Computed properties of Au2In2CuSb (R3m)

This crystal was derived from Au2In2SnSb (R3m; itself made from AuIn2 by substitution) by replacing Sn by Cu.

How was it computed?
The DFT code relaxed the cell in r2SCAN, with the DFT code's soft PAW datasets, plane waves to 500 eV, Gaussian smearing of 0.1 eV. A copy was also relaxed with the machine-learned potential PET-OMat-S.

Computing times, on virtual CPUs of a shared AMD EPYC server
Method | k-points | One run
r2SCAN | 9×9×9 | 2.1 min on 1 CPU
r2SCAN+SOC | 9×9×9 | 2.4 min on 2 CPUs
HSE06 | 7×7×7 | 1.7 min on 6 CPUs
HSE03 | 7×7×7 | 90 s on 6 CPUs
PET-OMat-S | n/a | under 1 s on 1 CPU
One run is the wall time to compute the 6-atom cell from scratch, at fixed geometry with those k-points, plus any analysis of its bands, orbitals and charges, which differs between methods.

A machine-learned potential finds that this structure, once disturbed, distorts and gains at least 19 meV per atom. The density of states is a broadened average over interpolated bands, and can be 20% or more from the value at the Fermi level itself.

Where are the atoms?
The crystal is trigonal (R3m). Its primitive cell in JSON:
{"lattice_angstrom": [[-4.5385, 0.0, 0.0], [2.2692, -3.9304, 0.0], [2.2692, 1.3101, 7.4918]], "species": ["In", "In", "Cu", "Sb", "Au", "Au"], "fractional": [[0.2379, 0.1189, 0.3568], [0.7438, 0.8719, 0.6157], [0.7568, 0.3784, 0.1352], [0.2654, 0.6327, 0.8981], [0.0, 0.0, 0.0], [0.9961, 0.4981, 0.4942]]}

What does the calculation predict?
Formation energy (eV/atom): r2SCAN gives −0.086, PET-OMat-S gives −0.070
Volume per atom (Å³): r2SCAN gives 22.27, PET-OMat-S gives 23.20
Density of states at E_F (states/eV per atom): r2SCAN gives 0.35

It has no band gap in r2SCAN, and the states at the Fermi level are mainly In p and Sb p. It has none in HSE06 or HSE03 either.

What is known of its stability?
At 0 K, PET-OMat-S finds a vibration that is very soft or unstable.